Relaxed structures from a DFT study of interstitial N in Al2O3 (R-3c)

They can include metastable forms and reference structures, such as a clean host or a free molecule. Learned potentials proposed many of the starting structures, and made any amorphous part.

A periodic cell (Al32NO48, charge +3), relaxed in DD-RSH-CAM:
81
Lattice="-4.7595 -8.2436 0 -9.5189 0 0 -4.7595 -2.7479 -8.6638" pbc="T T T"
Al -9.507 -8.271 -8.411
Al -14.246 -8.199 -8.41
Al -7.178 -4.098 -8.411
Al -11.896 -4.107 -7.995
O -13.352 -9.598 -7.584
O -8.59 -9.645 -7.572
O -15.908 -8.33 -7.564
O -11.163 -8.346 -7.582
O -8.789 -6.763 -7.565
O -13.515 -6.718 -7.57
O -6.234 -5.473 -7.565
O -8.823 -4.201 -7.57
O -6.417 -2.621 -7.584
O -10.942 -5.501 -7.518
O -13.578 -4.238 -7.515
O -11.167 -2.584 -7.519
Al -11.863 -6.878 -6.709
Al -7.137 -6.856 -6.734
Al -4.794 -2.752 -6.71
Al -9.514 -2.694 -6.71
Al -11.897 -9.604 -6.402
Al -16.67 -9.593 -6.205
Al -14.28 -5.501 -6.205
Al -9.499 -5.477 -6.205
O -15.018 -9.729 -5.42
O -7.87 -8.113 -5.411
O -15.202 -6.863 -5.407
O -10.442 -6.84 -5.419
O -12.614 -5.614 -5.392
O -7.858 -5.595 -5.408
O -10.237 -3.98 -5.396
O -5.47 -4.003 -5.422
O -12.839 -2.736 -5.393
O -10.347 -9.697 -5.322
O -12.594 -8.22 -5.321
O -7.99 -2.655 -5.319
Al -14.333 -8.239 -4.594
Al -9.495 -8.178 -4.595
Al -7.101 -4.153 -4.595
Al -11.896 -4.109 -4.526
Al -7.137 -6.856 -4.072
Al -11.89 -6.775 -4.065
Al -9.591 -2.77 -4.067
Al -4.69 -2.781 -4.067
Al -7.137 -1.361 -3.729
O -10.94 -8.155 -3.319
O -6.359 -2.913 -3.318
O -8.872 -1.256 -3.32
O -6.239 -8.238 -3.243
O -13.528 -7.008 -3.216
O -8.781 -6.942 -3.243
O -6.39 -5.386 -3.244
O -11.148 -5.337 -3.224
O -8.568 -4.073 -3.22
O -3.817 -4.142 -3.225
O -11.204 -2.844 -3.224
O -4.074 -1.242 -3.221
Al -4.734 -5.518 -2.397
Al -9.496 -5.445 -2.398
Al -2.421 -1.361 -2.398
Al -14.329 -8.267 -1.982
Al -9.522 -8.168 -1.983
Al -7.08 -4.137 -1.982
Al -11.896 -4.108 -1.89
N -7.138 -1.364 -1.597
O -7.902 -8.349 -1.083
O -5.465 -6.774 -1.085
O -10.247 -6.74 -1.079
O -12.806 -5.516 -1.058
O -8.047 -5.449 -1.083
O -10.221 -4.193 -1.058
O -5.48 -4.225 -1.076
O -3.142 -2.617 -1.062
O -10.445 -1.363 -1.075
O -12.596 -8.551 -1.009
O -7.706 -2.498 -1.011
O -5.87 -1.288 -1.011
Al -7.137 -6.857 -0.312
Al -11.826 -6.781 -0.164
Al -4.728 -2.83 -0.165
Al -9.615 -2.711 -0.163

A periodic cell (Al32NO48, charge +2, atomic moments summing to 0.8 μB), relaxed in DD-RSH-CAM:
81
Lattice="-4.7595 -8.2436 0 -9.5189 0 0 -4.7595 -2.7479 -8.6638" pbc="T T T"
Al -14.291 -8.258 -8.456
Al -11.847 -4.131 -8.461
Al -9.564 -8.205 -8.362
Al -7.159 -4.201 -8.393
O -8.657 -9.709 -7.661
O -13.574 -4.157 -7.693
O -6.293 -2.683 -7.689
O -13.341 -9.628 -7.603
O -15.948 -8.396 -7.616
O -13.559 -6.754 -7.599
O -8.793 -6.774 -7.576
O -10.98 -5.504 -7.593
O -6.211 -5.546 -7.562
O -8.796 -4.269 -7.603
O -11.156 -2.654 -7.597
O -11.194 -8.358 -7.53
Al -11.901 -6.859 -6.78
Al -7.142 -6.918 -6.77
Al -9.503 -2.785 -6.779
Al -4.746 -2.795 -6.605
Al -16.648 -9.683 -6.295
Al -11.866 -9.619 -6.26
Al -14.312 -5.559 -6.25
Al -9.505 -5.515 -6.266
O -15.017 -9.803 -5.495
O -12.587 -8.109 -5.459
O -8.015 -2.809 -5.544
O -10.232 -9.768 -5.41
O -7.844 -8.187 -5.437
O -15.192 -6.955 -5.449
O -10.405 -6.892 -5.431
O -12.642 -5.645 -5.413
O -7.843 -5.634 -5.435
O -5.467 -4.057 -5.418
O -10.241 -4.047 -5.421
O -12.814 -2.78 -5.417
Al -14.208 -8.396 -4.801
Al -9.476 -8.277 -4.584
Al -11.897 -4.151 -4.582
Al -7.131 -4.116 -4.6
Al -11.78 -6.896 -4.181
Al -7.157 -6.811 -4.165
Al -9.522 -2.819 -4.123
Al -4.756 -2.767 -4.026
O -8.689 -1.361 -3.537
O -10.981 -8.256 -3.27
O -6.133 -8.242 -3.297
O -13.804 -7.026 -3.273
O -8.765 -7.014 -3.276
O -11.191 -5.427 -3.266
O -8.592 -4.159 -3.285
O -6.415 -2.886 -3.265
O -6.416 -5.406 -3.241
O -3.838 -4.15 -3.243
O -11.169 -2.883 -3.249
O -3.999 -1.279 -3.249
N -14.53 -7.94 -2.594
Al -7.23 -1.372 -2.485
Al -9.513 -5.528 -2.438
Al -4.818 -5.412 -2.328
Al -2.382 -1.455 -2.343
Al -9.514 -8.282 -1.936
Al -11.908 -4.17 -1.931
Al -7.172 -4.103 -1.948
O -7.839 -8.376 -1.107
O -10.223 -6.779 -1.115
O -12.852 -5.528 -1.105
O -8.088 -5.48 -1.095
O -10.264 -4.279 -1.101
O -5.517 -4.204 -1.081
O -3.117 -2.679 -1.084
O -7.902 -2.625 -1.129
O -5.685 -1.389 -1.105
O -12.586 -8.352 -1.044
O -10.49 -1.468 -1.012
O -5.561 -6.631 -0.917
Al -14.314 -8.239 -0.616
Al -11.84 -6.859 -0.274
Al -9.519 -2.835 -0.255
Al -4.772 -2.744 -0.265
Al -7.229 -6.837 -0.239

A periodic cell (Al32NO48, charge +1, atomic moments summing to 1.6 μB), relaxed in DD-RSH-CAM:
81
Lattice="-4.7595 -8.2436 0 -9.5189 0 0 -4.7595 -2.7479 -8.6638" pbc="T T T"
Al -14.471 -7.993 -8.586
Al -9.532 -8.255 -8.427
Al -11.909 -4.132 -8.436
Al -7.167 -4.136 -8.42
N -13.447 -10.066 -7.807
O -8.619 -9.63 -7.59
O -11.244 -8.415 -7.588
O -16.023 -8.314 -7.646
O -8.831 -6.796 -7.576
O -13.586 -6.666 -7.641
O -11.003 -5.522 -7.589
O -6.242 -5.49 -7.589
O -8.818 -4.327 -7.561
O -13.562 -4.215 -7.605
O -11.206 -2.659 -7.56
O -6.418 -2.636 -7.576
O -13.728 -8.994 -7.276
Al -11.944 -6.88 -6.761
Al -4.747 -2.773 -6.752
Al -7.169 -6.871 -6.748
Al -9.664 -3 -6.627
Al -16.687 -9.632 -6.255
Al -9.533 -5.607 -6.257
Al -14.304 -5.501 -6.273
Al -11.783 -9.647 -6.146
O -15.041 -9.802 -5.401
O -10.199 -9.752 -5.387
O -12.604 -8.166 -5.381
O -7.871 -8.149 -5.418
O -15.203 -6.902 -5.448
O -10.457 -6.923 -5.418
O -12.649 -5.644 -5.435
O -7.875 -5.643 -5.418
O -10.273 -4.117 -5.38
O -5.505 -4.02 -5.428
O -12.832 -2.779 -5.424
O -8.087 -2.757 -5.438
Al -14.289 -8.269 -4.584
Al -11.937 -4.162 -4.579
Al -7.15 -4.144 -4.585
Al -9.5 -8.255 -4.55
Al -11.908 -6.9 -4.094
Al -7.131 -6.889 -4.108
Al -4.76 -2.762 -4.085
Al -9.54 -2.749 -4.042
O -6.214 -8.257 -3.27
O -13.558 -6.997 -3.263
O -8.79 -6.995 -3.258
O -11.196 -5.4 -3.263
O -6.426 -5.397 -3.258
O -8.603 -4.131 -3.266
O -3.853 -4.137 -3.261
O -11.198 -2.873 -3.259
O -6.42 -2.871 -3.259
O -8.796 -1.271 -3.253
O -10.969 -8.254 -3.236
O -4.039 -1.27 -3.248
Al -9.533 -5.513 -2.485
Al -4.767 -5.508 -2.429
Al -7.135 -1.383 -2.41
Al -2.389 -1.379 -2.425
Al -14.265 -8.252 -1.958
Al -11.947 -4.107 -1.95
Al -9.533 -8.245 -1.921
Al -7.155 -4.124 -1.932
O -10.283 -4.134 -1.161
O -12.627 -8.359 -1.095
O -7.854 -8.369 -1.123
O -5.466 -6.763 -1.118
O -10.273 -6.712 -1.091
O -12.849 -5.492 -1.106
O -8.103 -5.495 -1.083
O -5.516 -4.256 -1.08
O -7.873 -2.622 -1.109
O -3.135 -2.635 -1.086
O -5.688 -1.371 -1.071
O -10.458 -1.346 -1.102
Al -7.064 -6.881 -0.363
Al -11.937 -6.867 -0.26
Al -9.52 -2.651 -0.262
Al -4.782 -2.77 -0.246

A periodic cell (Al32NO48, atomic moments summing to 0.8 μB), relaxed in DD-RSH-CAM:
81
Lattice="-4.7595 -8.2436 0 -9.5189 0 0 -4.7595 -2.7479 -8.6638" pbc="T T T"
Al -9.506 -8.276 -8.408
Al -14.255 -8.244 -8.422
Al -11.875 -4.141 -8.394
Al -7.13 -4.143 -8.4
O -11.173 -2.576 -7.67
O -13.341 -9.624 -7.581
O -8.595 -9.631 -7.564
O -15.899 -8.37 -7.576
O -11.156 -8.385 -7.569
O -13.532 -6.765 -7.572
O -8.732 -6.802 -7.575
O -10.937 -5.574 -7.614
O -6.184 -5.512 -7.574
O -6.409 -2.655 -7.568
O -8.793 -4.256 -7.55
O -13.523 -4.242 -7.548
Al -9.529 -2.705 -6.799
Al -11.883 -6.893 -6.735
Al -7.059 -6.916 -6.727
Al -4.768 -2.757 -6.718
Al -9.388 -5.668 -6.278
Al -16.665 -9.646 -6.241
Al -11.896 -9.633 -6.237
Al -14.269 -5.517 -6.238
O -10.861 -3.864 -5.814
O -14.987 -9.773 -5.41
O -10.277 -9.736 -5.387
O -12.62 -8.157 -5.403
O -7.851 -8.166 -5.4
O -15.156 -6.922 -5.412
O -10.432 -6.931 -5.428
O -12.659 -5.653 -5.369
O -7.745 -5.693 -5.42
O -5.491 -4.03 -5.398
O -8.05 -2.766 -5.403
O -12.926 -2.705 -5.374
N -9.834 -4.324 -5.063
Al -14.258 -8.278 -4.568
Al -9.509 -8.263 -4.558
Al -7.121 -4.159 -4.557
Al -12.087 -4.106 -4.512
Al -11.895 -6.885 -4.078
Al -7.107 -6.897 -4.081
Al -4.806 -2.719 -4.071
Al -9.463 -2.769 -3.98
O -6.199 -8.27 -3.238
O -10.965 -8.248 -3.229
O -13.542 -7.006 -3.228
O -8.773 -6.985 -3.248
O -11.191 -5.383 -3.234
O -6.38 -5.411 -3.237
O -3.872 -4.113 -3.219
O -11.183 -2.875 -3.238
O -6.403 -2.864 -3.22
O -8.777 -1.276 -3.223
O -4.036 -1.257 -3.224
O -8.502 -4.129 -3.134
Al -9.502 -5.508 -2.398
Al -4.754 -5.525 -2.392
Al -7.123 -1.376 -2.375
Al -2.378 -1.382 -2.391
Al -14.266 -8.259 -1.909
Al -9.507 -8.246 -1.917
Al -11.877 -4.135 -1.893
Al -7.116 -4.14 -1.883
O -12.62 -8.374 -1.085
O -7.857 -8.374 -1.066
O -5.475 -6.781 -1.067
O -10.226 -6.749 -1.097
O -12.808 -5.511 -1.077
O -8.041 -5.517 -1.051
O -5.462 -4.268 -1.069
O -10.225 -4.242 -1.071
O -3.1 -2.651 -1.061
O -7.846 -2.637 -1.051
O -10.431 -1.391 -1.07
O -5.668 -1.378 -1.069
Al -11.885 -6.883 -0.254
Al -7.121 -6.887 -0.227
Al -9.495 -2.753 -0.221
Al -4.762 -2.765 -0.244

A periodic cell (Al32NO48, charge -1), relaxed in DD-RSH-CAM:
81
Lattice="-4.7595 -8.2436 0 -9.5189 0 0 -4.7595 -2.7479 -8.6638" pbc="T T T"
Al -9.512 -8.264 -8.397
Al -14.266 -8.239 -8.416
Al -11.851 -4.122 -8.364
Al -7.126 -4.147 -8.395
O -11.191 -2.49 -7.77
O -13.339 -9.621 -7.583
O -8.612 -9.619 -7.556
O -11.161 -8.393 -7.564
O -15.91 -8.33 -7.578
O -13.527 -6.763 -7.559
O -10.952 -5.598 -7.624
O -6.179 -5.502 -7.559
O -8.774 -4.256 -7.558
O -6.404 -2.657 -7.564
O -8.76 -6.785 -7.549
O -13.513 -4.237 -7.546
Al -9.534 -2.717 -6.809
Al -11.874 -6.904 -6.72
Al -7.091 -6.893 -6.721
Al -4.756 -2.754 -6.707
Al -16.65 -9.647 -6.264
Al -11.894 -9.642 -6.229
Al -9.453 -5.59 -6.197
Al -14.25 -5.517 -6.225
O -10.826 -3.724 -6.101
O -10.264 -9.755 -5.386
O -14.987 -9.739 -5.418
O -12.621 -8.163 -5.398
O -7.845 -8.165 -5.395
O -10.434 -6.972 -5.411
O -15.159 -6.906 -5.4
O -7.772 -5.677 -5.403
O -12.607 -5.649 -5.379
O -5.482 -4.039 -5.395
O -8.038 -2.764 -5.411
O -12.893 -2.713 -5.366
N -10.065 -4.321 -5.017
Al -14.258 -8.282 -4.564
Al -9.501 -8.287 -4.555
Al -11.888 -4.127 -4.581
Al -7.134 -4.149 -4.56
Al -11.879 -6.888 -4.054
Al -7.11 -6.898 -4.076
Al -4.757 -2.766 -4.066
Al -9.492 -2.805 -4.039
O -10.962 -8.273 -3.22
O -6.205 -8.271 -3.228
O -13.546 -7.014 -3.233
O -8.771 -6.999 -3.242
O -6.38 -5.415 -3.233
O -8.517 -4.148 -3.158
O -3.826 -4.142 -3.237
O -11.182 -2.858 -3.201
O -6.391 -2.877 -3.219
O -8.786 -1.298 -3.236
O -4.032 -1.273 -3.216
O -11.215 -5.471 -3.096
Al -9.51 -5.52 -2.391
Al -4.745 -5.519 -2.397
Al -7.135 -1.393 -2.373
Al -2.379 -1.391 -2.38
Al -14.275 -8.264 -1.917
Al -9.512 -8.257 -1.91
Al -11.878 -4.141 -1.914
Al -7.118 -4.144 -1.892
O -12.634 -8.371 -1.111
O -7.857 -8.377 -1.063
O -5.48 -6.783 -1.069
O -10.207 -6.749 -1.087
O -12.836 -5.497 -1.056
O -5.462 -4.265 -1.072
O -10.22 -4.234 -1.058
O -7.848 -2.641 -1.059
O -10.43 -1.387 -1.055
O -5.667 -1.386 -1.054
O -8.036 -5.515 -1.049
O -3.101 -2.66 -1.05
Al -11.9 -6.861 -0.297
Al -7.121 -6.888 -0.224
Al -9.489 -2.751 -0.217
Al -4.753 -2.774 -0.208

A periodic cell (Al32NO48, charge -2, atomic moments summing to 0.9 μB), relaxed in DD-RSH-CAM:
81
Lattice="-4.7595 -8.2436 0 -9.5189 0 0 -4.7595 -2.7479 -8.6638" pbc="T T T"
Al -11.956 -4.127 -8.452
Al -14.379 -8.252 -8.416
Al -9.55 -8.294 -8.429
Al -7.203 -4.128 -8.435
O -8.624 -9.658 -7.606
O -13.38 -9.65 -7.552
O -16.001 -8.359 -7.562
O -8.852 -6.773 -7.601
O -11.052 -5.528 -7.612
O -6.313 -5.481 -7.572
O -8.863 -4.264 -7.596
O -13.598 -4.227 -7.602
O -11.217 -2.67 -7.577
O -6.461 -2.662 -7.598
O -11.1 -8.415 -7.467
O -13.718 -6.687 -7.438
Al -11.983 -6.918 -6.795
Al -9.564 -2.769 -6.759
Al -4.809 -2.764 -6.767
Al -7.204 -6.886 -6.735
Al -16.711 -9.642 -6.299
Al -11.936 -9.65 -6.293
Al -9.593 -5.528 -6.278
Al -14.354 -5.504 -6.217
O -7.932 -8.181 -5.467
O -5.53 -3.998 -5.457
O -15.06 -9.761 -5.427
O -10.292 -9.781 -5.417
O -12.695 -8.158 -5.438
O -15.286 -6.911 -5.42
O -10.531 -6.883 -5.449
O -12.695 -5.613 -5.396
O -7.939 -5.627 -5.437
O -10.3 -4.033 -5.434
O -12.864 -2.766 -5.43
O -8.108 -2.778 -5.419
Al -14.342 -8.266 -4.589
Al -9.586 -8.288 -4.63
Al -11.953 -4.137 -4.583
Al -7.171 -4.146 -4.572
Al -11.951 -6.893 -4.124
Al -7.2 -6.875 -4.08
Al -9.563 -2.777 -4.1
Al -4.814 -2.774 -4.098
O -8.921 -7.094 -3.456
O -6.302 -5.369 -3.46
O -11.064 -8.301 -3.303
O -6.279 -8.261 -3.252
O -13.593 -7.013 -3.262
O -11.227 -5.383 -3.296
O -8.65 -4.148 -3.262
O -3.866 -4.125 -3.263
O -11.211 -2.872 -3.266
O -6.468 -2.887 -3.258
O -8.858 -1.28 -3.27
O -4.086 -1.315 -3.254
Al -9.572 -5.631 -2.474
Al -4.799 -5.502 -2.444
Al -7.197 -1.406 -2.428
Al -2.442 -1.403 -2.41
Al -14.326 -8.261 -1.928
Al -9.584 -8.255 -1.926
O -7.815 -6.015 -1.886
Al -11.911 -4.151 -1.93
Al -7.243 -4.189 -1.865
O -12.676 -8.374 -1.105
O -7.907 -8.444 -1.089
O -5.503 -6.78 -1.081
N -10.224 -6.739 -1.099
O -12.876 -5.5 -1.103
O -5.528 -4.272 -1.119
O -10.291 -4.184 -1.081
O -3.156 -2.68 -1.097
O -7.936 -2.602 -1.109
O -10.49 -1.387 -1.093
O -5.741 -1.423 -1.102
O -7.95 -5.004 -0.351
Al -11.883 -6.88 -0.319
Al -7.237 -6.843 -0.332
Al -4.813 -2.786 -0.274
Al -9.577 -2.749 -0.218

A periodic cell (Al32NO48, charge -3), relaxed in DD-RSH-CAM:
81
Lattice="-4.7595 -8.2436 0 -9.5189 0 0 -4.7595 -2.7479 -8.6638" pbc="T T T"
Al -11.96 -4.132 -8.462
Al -9.514 -8.308 -8.422
Al -14.359 -8.228 -8.41
Al -7.213 -4.111 -8.413
O -13.383 -9.668 -7.552
O -8.6 -9.685 -7.637
O -15.988 -8.361 -7.56
O -8.841 -6.765 -7.59
O -11.071 -5.551 -7.635
O -8.88 -4.267 -7.592
O -13.594 -4.206 -7.614
O -11.208 -2.679 -7.587
O -6.456 -2.685 -7.58
O -6.351 -5.46 -7.541
O -10.986 -8.472 -7.413
O -13.802 -6.633 -7.415
Al -12.045 -7.038 -7.092
Al -9.566 -2.772 -6.753
Al -4.809 -2.768 -6.771
Al -7.207 -6.895 -6.645
Al -11.927 -9.674 -6.322
Al -16.715 -9.646 -6.307
Al -9.613 -5.549 -6.261
Al -14.365 -5.507 -6.153
O -12.719 -8.158 -5.502
O -7.972 -8.224 -5.52
O -10.541 -6.884 -5.46
O -5.524 -3.978 -5.459
O -15.068 -9.763 -5.421
O -10.291 -9.803 -5.413
O -15.302 -6.91 -5.398
O -12.73 -5.576 -5.351
O -7.957 -5.622 -5.366
O -10.308 -4.034 -5.436
O -12.857 -2.768 -5.431
O -8.116 -2.78 -5.416
Al -9.597 -8.29 -4.7
Al -14.364 -8.25 -4.604
Al -11.957 -4.138 -4.576
Al -7.157 -4.119 -4.55
Al -11.959 -6.895 -4.218
Al -9.565 -2.776 -4.101
Al -4.811 -2.768 -4.092
Al -7.239 -6.751 -3.788
O -9.002 -7.158 -3.484
O -6.18 -5.303 -3.5
O -11.104 -8.316 -3.323
O -13.583 -7.02 -3.268
O -11.219 -5.382 -3.294
O -8.658 -4.135 -3.253
O -11.2 -2.862 -3.252
O -6.465 -2.866 -3.271
O -8.874 -1.278 -3.271
O -6.293 -8.244 -3.23
O -3.836 -4.095 -3.235
O -4.085 -1.332 -3.24
Al -9.559 -5.663 -2.52
Al -4.75 -5.482 -2.446
Al -7.208 -1.422 -2.445
Al -2.447 -1.4 -2.4
O -7.754 -6.03 -2.082
Al -9.612 -8.27 -1.97
Al -14.32 -8.256 -1.934
Al -11.879 -4.14 -1.921
Al -7.278 -4.25 -1.759
O -12.665 -8.377 -1.115
O -7.923 -8.431 -1.096
O -5.499 -6.769 -1.096
N -10.187 -6.73 -1.107
O -12.847 -5.502 -1.103
O -5.513 -4.274 -1.106
O -10.271 -4.173 -1.053
O -3.15 -2.67 -1.086
O -7.952 -2.619 -1.1
O -10.493 -1.376 -1.087
O -5.745 -1.425 -1.106
Al -7.289 -6.78 -0.467
Al -11.85 -6.882 -0.318
Al -4.807 -2.787 -0.264
O -7.848 -5.019 -0.182
Al -9.608 -2.724 -0.175

A periodic cell (Al32NO48, charge +1), relaxed in DD-RSH-CAM:
81
Lattice="-4.7595 -8.2436 0 -9.5189 0 0 -4.7595 -2.7479 -8.6638" pbc="T T T"
Al -14.413 -7.964 -8.593
Al -9.548 -8.268 -8.426
Al -7.181 -4.15 -8.432
Al -11.903 -4.122 -8.434
N -13.428 -10.037 -7.799
O -15.99 -8.317 -7.656
O -8.614 -9.63 -7.587
O -11.255 -8.41 -7.58
O -8.831 -6.813 -7.577
O -13.578 -6.634 -7.64
O -11.003 -5.52 -7.592
O -6.242 -5.486 -7.592
O -8.815 -4.351 -7.566
O -13.567 -4.194 -7.608
O -11.182 -2.65 -7.563
O -6.485 -2.621 -7.565
O -13.785 -9.002 -7.248
Al -11.941 -6.872 -6.768
Al -7.163 -6.878 -6.756
Al -4.749 -2.764 -6.745
Al -9.614 -2.991 -6.636
Al -9.531 -5.607 -6.262
Al -14.304 -5.495 -6.274
Al -16.672 -9.645 -6.248
Al -11.771 -9.636 -6.114
O -15.2 -6.901 -5.45
O -15.053 -9.817 -5.367
O -10.186 -9.751 -5.388
O -12.623 -8.172 -5.401
O -7.864 -8.153 -5.424
O -10.46 -6.926 -5.419
O -12.648 -5.644 -5.433
O -7.872 -5.647 -5.421
O -10.263 -4.114 -5.388
O -5.507 -4.014 -5.432
O -12.831 -2.784 -5.423
O -8.076 -2.75 -5.422
Al -14.302 -8.279 -4.584
Al -9.492 -8.252 -4.554
Al -11.926 -4.161 -4.582
Al -7.151 -4.146 -4.584
Al -11.912 -6.895 -4.095
Al -7.129 -6.888 -4.112
Al -4.758 -2.769 -4.08
Al -9.546 -2.748 -4.042
O -6.217 -8.255 -3.269
O -13.562 -6.998 -3.263
O -8.789 -6.996 -3.263
O -11.193 -5.405 -3.26
O -6.427 -5.395 -3.26
O -8.603 -4.13 -3.268
O -3.853 -4.144 -3.263
O -11.201 -2.881 -3.253
O -6.418 -2.87 -3.258
O -4.038 -1.275 -3.257
O -10.975 -8.255 -3.246
O -8.797 -1.269 -3.247
Al -9.529 -5.513 -2.488
Al -4.772 -5.511 -2.426
Al -7.139 -1.379 -2.408
Al -2.391 -1.382 -2.427
Al -14.27 -8.246 -1.952
Al -9.533 -8.258 -1.934
Al -11.946 -4.115 -1.948
Al -7.153 -4.114 -1.937
O -10.279 -4.132 -1.164
O -12.624 -8.352 -1.094
O -7.864 -8.396 -1.142
O -5.491 -6.767 -1.107
O -10.246 -6.728 -1.081
O -12.851 -5.501 -1.106
O -8.105 -5.478 -1.088
O -5.518 -4.26 -1.084
O -7.873 -2.614 -1.109
O -3.138 -2.65 -1.089
O -5.688 -1.375 -1.075
O -10.462 -1.342 -1.096
Al -7.122 -6.889 -0.363
Al -11.921 -6.861 -0.258
Al -9.52 -2.638 -0.262
Al -4.785 -2.78 -0.246
